Relaxed structures: RbSnClI2

In RbSnClI2 at 4 GPa, every Sn atom was replaced by Ca, Ge, Sr or Cd. Each began in the structure of RbSnClI2, and the atoms and the lattice relaxed at 4 GPa within its symmetry.

RbCaClI2 (P4/mmm), at 4 GPa, relaxed in PBE (VASP):
{"group": "P4/mmm", "cell": {"a": 5.92, "c": 5.109}, "sites": [["Ca", "1a", 0, 0, 0], ["Cl", "1b", 0, 0, 0.5], ["I", "2f", 0, 0.5, 0], ["Rb", "1d", 0.5, 0.5, 0.5]]}

RbSrClI2 (P4/mmm), at 4 GPa, relaxed in PBE (VASP):
{"group": "P4/mmm", "cell": {"a": 6.119, "c": 5.344}, "sites": [["Cl", "1b", 0, 0, 0.5], ["I", "2f", 0, 0.5, 0], ["Rb", "1d", 0.5, 0.5, 0.5], ["Sr", "1a", 0, 0, 0]]}

RbCdClI2 (P4/mmm), at 4 GPa, relaxed in PBE (VASP):
{"group": "P4/mmm", "cell": {"a": 5.768, "c": 5.071}, "sites": [["Cd", "1a", 0, 0, 0], ["Cl", "1b", 0, 0, 0.5], ["I", "2f", 0, 0.5, 0], ["Rb", "1d", 0.5, 0.5, 0.5]]}
